Relaxed structures: Mg6La4CuAg

In Mg6La4CuAg, every Cu atom was replaced by Li, Cd or Au. Each began in the structure of Mg6La4CuAg, and the atoms and the lattice relaxed within its symmetry.

Mg6La4CuAg (Fmm2), relaxed in BEEF-vdW (VASP):
{"group": "Fmm2", "cell": {"a": 6.979, "b": 10.382, "c": 17.992}, "sites": [["Ag", "4a", 0, 0, 0.4237], ["Cu", "4a", 0, 0, 0.9223], ["La", "8b", 0.25, 0.25, 0.4988], ["La", "8d", 0.248, 0, 0.7632], ["Mg", "4a", 0, 0, 0.0845], ["Mg", "4a", 0, 0, 0.5882], ["Mg", "8c", 0, 0.2474, 0.8396], ["Mg", "8c", 0, 0.2489, 0.1709]]}

Mg6La4CuAg (Fmm2), relaxed in r2SCAN+SOC (our DFT code):
{"group": "Fmm2", "cell": {"a": 6.874, "b": 10.357, "c": 17.943}, "sites": [["Ag", "4a", 0, 0, 0.424], ["Cu", "4a", 0, 0, 0.9224], ["La", "8b", 0.25, 0.25, 0.4974], ["La", "8d", 0.2472, 0, 0.765], ["Mg", "4a", 0, 0, 0.0839], ["Mg", "4a", 0, 0, 0.5876], ["Mg", "8c", 0, 0.2477, 0.8397], ["Mg", "8c", 0, 0.2487, 0.1707]]}

Mg6La4CuAg (Fmm2), relaxed in HSEsol (our DFT code):
{"group": "Fmm2", "cell": {"a": 6.775, "b": 10.319, "c": 17.865}, "sites": [["Ag", "4a", 0, 0, 0.4238], ["Cu", "4a", 0, 0, 0.9225], ["La", "8b", 0.25, 0.25, 0.4976], ["La", "8d", 0.2467, 0, 0.7649], ["Mg", "4a", 0, 0, 0.0842], ["Mg", "4a", 0, 0, 0.5874], ["Mg", "8c", 0, 0.2486, 0.8396], ["Mg", "8c", 0, 0.2486, 0.1708]]}

Mg6La4CuAg (Fmm2), relaxed in AM05 (SIESTA):
{"group": "Fmm2", "cell": {"a": 6.78, "b": 10.216, "c": 17.745}, "sites": [["Ag", "4a", 0, 0, 0.4236], ["Cu", "4a", 0, 0, 0.9219], ["La", "8b", 0.25, 0.25, 0.4971], ["La", "8d", 0.2484, 0, 0.7656], ["Mg", "4a", 0, 0, 0.0835], ["Mg", "4a", 0, 0, 0.5869], ["Mg", "8c", 0, 0.2476, 0.8403], ["Mg", "8c", 0, 0.2489, 0.1708]]}

Mg6La4LiAg (Fmm2), relaxed in PBEsol (our DFT code):
{"group": "Fmm2", "cell": {"a": 6.596, "b": 10.491, "c": 18.16}, "sites": [["Ag", "4a", 0, 0, 0.4228], ["La", "8b", 0.25, 0.25, 0.0022], ["La", "8d", 0.2461, 0, 0.2587], ["Li", "4a", 0, 0, 0.9223], ["Mg", "4a", 0, 0, 0.0885], ["Mg", "4a", 0, 0, 0.5847], ["Mg", "8c", 0, 0.2453, 0.3399], ["Mg", "8c", 0, 0.2489, 0.6718]]}

Mg6La4LiAg (Fmm2), relaxed in BEEF-vdW (VASP):
{"group": "Fmm2", "cell": {"a": 6.836, "b": 10.607, "c": 18.367}, "sites": [["Ag", "4a", 0, 0, 0.423], ["La", "8b", 0.25, 0.25, 0.0029], ["La", "8d", 0.2478, 0, 0.2578], ["Li", "4a", 0, 0, 0.9218], ["Mg", "4a", 0, 0, 0.0882], ["Mg", "4a", 0, 0, 0.5866], ["Mg", "8c", 0, 0.248, 0.3395], ["Mg", "8c", 0, 0.2495, 0.6718]]}

Mg6La4LiAg (Fmm2), relaxed in r2SCAN+SOC (our DFT code):
{"group": "Fmm2", "cell": {"a": 6.722, "b": 10.625, "c": 18.388}, "sites": [["Ag", "4a", 0, 0, 0.423], ["La", "8b", 0.25, 0.25, 0.002], ["La", "8d", 0.2461, 0, 0.2589], ["Li", "4a", 0, 0, 0.9225], ["Mg", "4a", 0, 0, 0.0892], ["Mg", "4a", 0, 0, 0.5854], ["Mg", "8c", 0, 0.2456, 0.3393], ["Mg", "8c", 0, 0.2489, 0.6716]]}

Mg6La4LiAg (Fmm2), relaxed in HSEsol (our DFT code):
{"group": "Fmm2", "cell": {"a": 6.643, "b": 10.566, "c": 18.278}, "sites": [["Ag", "4a", 0, 0, 0.4227], ["La", "8b", 0.25, 0.25, 0.002], ["La", "8d", 0.244, 0, 0.259], ["Li", "4a", 0, 0, 0.9225], ["Mg", "4a", 0, 0, 0.0888], ["Mg", "4a", 0, 0, 0.5851], ["Mg", "8c", 0, 0.2464, 0.3395], ["Mg", "8c", 0, 0.2486, 0.6718]]}

Mg6La4LiAg (Fmm2), relaxed in HSE06 (our DFT code):
{"group": "Fmm2", "cell": {"a": 6.761, "b": 10.648, "c": 18.41}, "sites": [["Ag", "4a", 0, 0, 0.4226], ["La", "8b", 0.25, 0.25, 0.0023], ["La", "8d", 0.2456, 0, 0.2587], ["Li", "4a", 0, 0, 0.9225], ["Mg", "4a", 0, 0, 0.0888], ["Mg", "4a", 0, 0, 0.5856], ["Mg", "8c", 0, 0.2466, 0.3393], ["Mg", "8c", 0, 0.2489, 0.6718]]}

Mg6La4CdAg (Fmm2), relaxed in PBEsol (our DFT code):
{"group": "Fmm2", "cell": {"a": 6.696, "b": 10.411, "c": 18.039}, "sites": [["Ag", "4a", 0, 0, 0.4225], ["Cd", "4a", 0, 0, 0.923], ["La", "8b", 0.25, 0.25, 0.0005], ["La", "8d", 0.2494, 0, 0.7607], ["Mg", "4a", 0, 0, 0.089], ["Mg", "4a", 0, 0, 0.5854], ["Mg", "8c", 0, 0.2463, 0.3395], ["Mg", "8c", 0, 0.2493, 0.6712]]}

Mg6La4CdAg (Fmm2), relaxed in BEEF-vdW (VASP):
{"group": "Fmm2", "cell": {"a": 6.964, "b": 10.558, "c": 18.281}, "sites": [["Ag", "4a", 0, 0, 0.4226], ["Cd", "4a", 0, 0, 0.9227], ["La", "8b", 0.25, 0.25, 0.0022], ["La", "8d", 0.2493, 0, 0.2585], ["Mg", "4a", 0, 0, 0.0895], ["Mg", "4a", 0, 0, 0.5868], ["Mg", "8c", 0, 0.2473, 0.339], ["Mg", "8c", 0, 0.2493, 0.6713]]}

Mg6La4CdAg (Fmm2), relaxed in r2SCAN+SOC (our DFT code):
{"group": "Fmm2", "cell": {"a": 6.877, "b": 10.521, "c": 18.227}, "sites": [["Ag", "4a", 0, 0, 0.4228], ["Cd", "4a", 0, 0, 0.9231], ["La", "8b", 0.25, 0.25, 0.0007], ["La", "8d", 0.2493, 0, 0.2604], ["Mg", "4a", 0, 0, 0.0891], ["Mg", "4a", 0, 0, 0.5861], ["Mg", "8c", 0, 0.2471, 0.3392], ["Mg", "8c", 0, 0.2492, 0.6711]]}

Mg6La4CdAg (Fmm2), relaxed in HSEsol (our DFT code):
{"group": "Fmm2", "cell": {"a": 6.798, "b": 10.452, "c": 18.118}, "sites": [["Ag", "4a", 0, 0, 0.4226], ["Cd", "4a", 0, 0, 0.923], ["La", "8b", 0.25, 0.25, 0.0005], ["La", "8d", 0.2492, 0, 0.2607], ["Mg", "4a", 0, 0, 0.089], ["Mg", "4a", 0, 0, 0.5859], ["Mg", "8c", 0, 0.2472, 0.3393], ["Mg", "8c", 0, 0.2492, 0.6711]]}

Mg6La4CdAg (Fmm2), relaxed in HSE06 (our DFT code):
{"group": "Fmm2", "cell": {"a": 6.953, "b": 10.532, "c": 18.246}, "sites": [["Ag", "4a", 0, 0, 0.4225], ["Cd", "4a", 0, 0, 0.9229], ["La", "8b", 0.25, 0.25, 0.0011], ["La", "8d", 0.2488, 0, 0.26], ["Mg", "4a", 0, 0, 0.0892], ["Mg", "4a", 0, 0, 0.5863], ["Mg", "8c", 0, 0.2474, 0.3392], ["Mg", "8c", 0, 0.2491, 0.6711]]}

Mg6La4AgAu (Fmm2), relaxed in PBEsol (our DFT code):
{"group": "Fmm2", "cell": {"a": 6.792, "b": 10.232, "c": 17.755}, "sites": [["Ag", "4a", 0, 0, 0.4232], ["Au", "4a", 0, 0, 0.9229], ["La", "8b", 0.25, 0.25, 0.4976], ["La", "8d", 0.2482, 0, 0.7645], ["Mg", "4a", 0, 0, 0.0847], ["Mg", "4a", 0, 0, 0.5867], ["Mg", "8c", 0, 0.2483, 0.8399], ["Mg", "8c", 0, 0.2494, 0.1709]]}

Mg6La4AgAu (Fmm2), relaxed in BEEF-vdW (VASP):
{"group": "Fmm2", "cell": {"a": 7.052, "b": 10.385, "c": 18.014}, "sites": [["Ag", "4a", 0, 0, 0.4233], ["Au", "4a", 0, 0, 0.9235], ["La", "8b", 0.25, 0.25, 0.4987], ["La", "8d", 0.2475, 0, 0.7626], ["Mg", "4a", 0, 0, 0.0866], ["Mg", "4a", 0, 0, 0.5878], ["Mg", "8c", 0, 0.2488, 0.839], ["Mg", "8c", 0, 0.2496, 0.1708]]}

Mg6La4AgAu (Fmm2), relaxed in r2SCAN+SOC (our DFT code):
{"group": "Fmm2", "cell": {"a": 6.985, "b": 10.324, "c": 17.915}, "sites": [["Ag", "4a", 0, 0, 0.4236], ["Au", "4a", 0, 0, 0.9234], ["La", "8b", 0.25, 0.25, 0.497], ["La", "8d", 0.2491, 0, 0.7649], ["Mg", "4a", 0, 0, 0.0848], ["Mg", "4a", 0, 0, 0.5876], ["Mg", "8c", 0, 0.2469, 0.8395], ["Mg", "8c", 0, 0.2497, 0.1706]]}

Mg6La4AgAu (Fmm2), relaxed in HSEsol (our DFT code):
{"group": "Fmm2", "cell": {"a": 6.867, "b": 10.286, "c": 17.839}, "sites": [["Ag", "4a", 0, 0, 0.4234], ["Au", "4a", 0, 0, 0.9232], ["La", "8b", 0.25, 0.25, 0.4972], ["La", "8d", 0.2475, 0, 0.7649], ["Mg", "4a", 0, 0, 0.085], ["Mg", "4a", 0, 0, 0.5873], ["Mg", "8c", 0, 0.2479, 0.8396], ["Mg", "8c", 0, 0.2495, 0.1707]]}

Mg6La4AgAu (Fmm2), relaxed in HSE06 (our DFT code):
{"group": "Fmm2", "cell": {"a": 7.027, "b": 10.352, "c": 17.969}, "sites": [["Ag", "4a", 0, 0, 0.4234], ["Au", "4a", 0, 0, 0.9232], ["La", "8b", 0.25, 0.25, 0.4974], ["La", "8d", 0.2479, 0, 0.7645], ["Mg", "4a", 0, 0, 0.0853], ["Mg", "4a", 0, 0, 0.5876], ["Mg", "8c", 0, 0.2475, 0.8394], ["Mg", "8c", 0, 0.2496, 0.1707]]}

Mg6La4AgAu (Fmm2), relaxed in AM05 (SIESTA):
{"group": "Fmm2", "cell": {"a": 6.845, "b": 10.216, "c": 17.759}, "sites": [["Ag", "4a", 0, 0, 0.4233], ["Au", "4a", 0, 0, 0.9229], ["La", "8b", 0.25, 0.25, 0.4972], ["La", "8d", 0.2486, 0, 0.7651], ["Mg", "4a", 0, 0, 0.0849], ["Mg", "4a", 0, 0, 0.5868], ["Mg", "8c", 0, 0.2484, 0.8398], ["Mg", "8c", 0, 0.2494, 0.1708]]}
